Relaxed structures: Nb6FeBi2

Biaxial strain was applied to Nb6FeBi2 in the (11-20) plane. Positive strain is tensile. Indices refer to the conventional cell of the ordered crystal (P-62m). The atoms and the rest of the lattice relaxed, so that the only stress is the imposed one.

Nb6FeBi2 (P-62m), -1.5% biaxial strain in the (11-20) plane, relaxed in r2SCAN (doubtful: the cells may differ in a second way, such as a distortion that only some of them made, so their differences needn't come from the stated change):
{"group": "Amm2", "cell": {"a": 3.422, "b": 12.837, "c": 7.67}, "sites": [["Bi", "4e", 0.5, 0.16, 0.5057], ["Fe", "2a", 0, 0, 0.9938], ["Nb", "2a", 0, 0, 0.3563], ["Nb", "2b", 0.5, 0, 0.7724], ["Nb", "4d", 0, 0.1976, 0.814], ["Nb", "4e", 0.5, 0.1222, 0.119]]}

Nb6FeBi2 (P-62m), -1.5% biaxial strain in the (11-20) plane, relaxed in PBEsol:
{"group": "Amm2", "cell": {"a": 3.376, "b": 12.774, "c": 7.626}, "sites": [["Bi", "4e", 0.5, 0.1618, 0.5042], ["Fe", "2a", 0, 0, 0.9964], ["Nb", "2a", 0, 0, 0.3602], ["Nb", "2b", 0.5, 0, 0.7683], ["Nb", "4d", 0, 0.1939, 0.8137], ["Nb", "4e", 0.5, 0.1217, 0.1197]]}

Nb6FeBi2 (P-62m), -3% biaxial strain in the (11-20) plane, relaxed in r2SCAN (doubtful: the cells may differ in a second way, such as a distortion that only some of them made, so their differences needn't come from the stated change):
{"group": "Amm2", "cell": {"a": 3.37, "b": 12.641, "c": 7.815}, "sites": [["Bi", "4e", 0.5, 0.1594, 0.5054], ["Fe", "2a", 0, 0, 0.9962], ["Nb", "2a", 0, 0, 0.3544], ["Nb", "2b", 0.5, 0, 0.7733], ["Nb", "4d", 0, 0.1967, 0.8121], ["Nb", "4e", 0.5, 0.123, 0.1206]]}

Nb6FeBi2 (P-62m), -3% biaxial strain in the (11-20) plane, relaxed in PBEsol:
{"group": "Amm2", "cell": {"a": 3.325, "b": 12.579, "c": 7.775}, "sites": [["Bi", "4e", 0.5, 0.1601, 0.5049], ["Fe", "2a", 0, 0, 0.9975], ["Nb", "2a", 0, 0, 0.355], ["Nb", "2b", 0.5, 0, 0.7704], ["Nb", "4d", 0, 0.1945, 0.8127], ["Nb", "4e", 0.5, 0.1231, 0.121]]}

Nb6FeBi2 (P-62m), -4.5% biaxial strain in the (11-20) plane, relaxed in r2SCAN (doubtful: the cells may differ in a second way, such as a distortion that only some of them made, so their differences needn't come from the stated change):
{"group": "Amm2", "cell": {"a": 3.317, "b": 12.446, "c": 7.984}, "sites": [["Bi", "4e", 0.5, 0.1587, 0.5051], ["Fe", "2a", 0, 0, 0.9986], ["Nb", "2a", 0, 0, 0.3518], ["Nb", "2b", 0.5, 0, 0.7742], ["Nb", "4d", 0, 0.1956, 0.8106], ["Nb", "4e", 0.5, 0.1238, 0.122]]}

Nb6FeBi2 (P-62m), -4.5% biaxial strain in the (11-20) plane, relaxed in PBEsol:
{"group": "Amm2", "cell": {"a": 3.274, "b": 12.385, "c": 7.95}, "sites": [["Bi", "4e", 0.5, 0.1585, 0.5057], ["Fe", "2a", 0, 0, 0.999], ["Nb", "2a", 0, 0, 0.3502], ["Nb", "2b", 0.5, 0, 0.7724], ["Nb", "4d", 0, 0.1949, 0.8118], ["Nb", "4e", 0.5, 0.1244, 0.1217]]}

Nb6FeBi2 (P-62m), -4.5% biaxial strain in the (11-20) plane, other dimensions held, relaxed in r2SCAN (doubtful: the cells may differ in a second way, such as a distortion that only some of them made, so their differences needn't come from the stated change):
{"group": "Amm2", "cell": {"a": 3.317, "b": 12.446, "c": 7.524}, "sites": [["Bi", "4e", 0.5, 0.162, 0.5035], ["Fe", "2a", 0, 0, 0.9983], ["Nb", "2a", 0, 0, 0.3659], ["Nb", "2b", 0.5, 0, 0.7664], ["Nb", "4d", 0, 0.1954, 0.8095], ["Nb", "4e", 0.5, 0.1229, 0.1217]]}

Nb6FeBi2 (P-62m), -4.5% biaxial strain in the (11-20) plane, other dimensions held, relaxed in PBEsol:
{"group": "Amm2", "cell": {"a": 3.274, "b": 12.385, "c": 7.487}, "sites": [["Bi", "4e", 0.5, 0.1624, 0.5033], ["Fe", "2a", 0, 0, 0.9988], ["Nb", "2a", 0, 0, 0.3652], ["Nb", "2b", 0.5, 0, 0.7643], ["Nb", "4d", 0, 0.1939, 0.8103], ["Nb", "4e", 0.5, 0.1233, 0.1222]]}
